Relaxed structures: LiFeF4

In LiFeF4, every Fe atom was replaced by Cr, Mn or Co. Each began in the structure of LiFeF4, and the atoms and the lattice relaxed within its symmetry.

LiFeF4 (I41/amd), spin-polarized, not the ground state, unstable to distortion according to a learned potential, relaxed in PBE+U (SIESTA):
{"group": "I4_1/amd", "origin": 2, "cell": {"a": 6.363, "c": 6.852}, "sites": [["F", "16h", 0, 0.0478, 0.6778], ["Fe", "4b", 0, 0.25, 0.375], ["Li", "4a", 0, 0.25, 0.875]]}

LiCrF4 (I41/amd), spin-polarized, unstable to distortion according to a learned potential, relaxed in PBE+U (SIESTA):
{"group": "I4_1/amd", "origin": 2, "cell": {"a": 6.287, "c": 6.973}, "sites": [["Cr", "4b", 0, 0.25, 0.375], ["F", "16h", 0, 0.0551, 0.6663], ["Li", "4a", 0, 0.25, 0.875]]}

LiMnF4 (I41/amd), spin-polarized, not the ground state, unstable to distortion according to a learned potential, relaxed in PBE (Quantum ESPRESSO):
{"group": "I4_1/amd", "origin": 2, "cell": {"a": 6.299, "c": 7.111}, "sites": [["F", "16h", 0, 0.0389, 0.6802], ["Li", "4a", 0, 0.25, 0.875], ["Mn", "4b", 0, 0.25, 0.375]]}

LiMnF4 (I41/amd), spin-polarized, not the ground state, unstable to distortion according to a learned potential, relaxed in PBE+U (SIESTA):
{"group": "I4_1/amd", "origin": 2, "cell": {"a": 6.292, "c": 7.163}, "sites": [["F", "16h", 0, 0.0439, 0.6751], ["Li", "4a", 0, 0.25, 0.875], ["Mn", "4b", 0, 0.25, 0.375]]}

LiCoF4 (I41/amd), spin-polarized, unstable to distortion according to a learned potential, relaxed in PBE+U (SIESTA):
{"group": "I4_1/amd", "origin": 2, "cell": {"a": 6.427, "c": 7.267}, "sites": [["Co", "4b", 0, 0.25, 0.375], ["F", "16h", 0, 0.023, 0.7048], ["Li", "4a", 0, 0.25, 0.875]]}
